Sn5SSe5Te4 (P3m1)

This crystal was built from Pt5SSe5Te4 (P3m1; itself made from PtSe2 by substitution) by replacing Pt by Sn.

We optimised the atoms and lattice with plane-wave PBE+D3(BJ) in GPAW, keeping the symmetry. We then ran r2SCAN+rVV10 (VASP) on the result.

Computing times, on virtual CPUs of a shared server
Method | k-points | One run
PBE+D3(BJ) (GPAW) | 10×10×2 | 4.4 min on 8 CPUs
r2SCAN+rVV10 (VASP) | 10×10×2 | not given
One run is the wall time to compute the 15-atom cell from scratch, at fixed geometry with those k-points, plus any analysis of its bands, orbitals and charges, which differs between methods.

The cell's proportions changed by 25% as it relaxed. The density of states is a broadened average over interpolated bands, and can be 20% or more from the value at the Fermi level itself. The formation energy's elemental references include the S8 molecule. A review of the runs doubts the density of states, as the average over energy may be far from the value at the Fermi level itself, and can even change the other way.

Property | PBE+D3(BJ) | r2SCAN+rVV10
Formation energy (eV/atom) | −0.250 | n/a
Volume per atom (Å³) | 26.93 | n/a
Density of states within 0.4 eV of E_F (states/eV per atom) | 0.37 | 0.30

It has no band gap in PBE+D3(BJ).

The crystal is trigonal (P3m1). Its primitive cell in POSCAR format:
Sn5SSe5Te4
1.0
-1.9504 3.3781 0
-1.9504 -3.3781 0
0 0 30.6529
S Se Te Sn
1 5 4 5
Direct
0.3333 0.6667 0.4546
0.6667 0.3333 0.1404
0.3333 0.6667 0.0532
0.6667 0.3333 0.7433
0.3333 0.6667 0.6567
0.6667 0.3333 0.9502
0.6667 0.3333 0.346
0.3333 0.6667 0.2541
0.6667 0.3333 0.544
0.3333 0.6667 0.8559
0 0 0.0019
0 0 0.1919
0 0 0.4078
0 0 0.6051
0 0 0.7949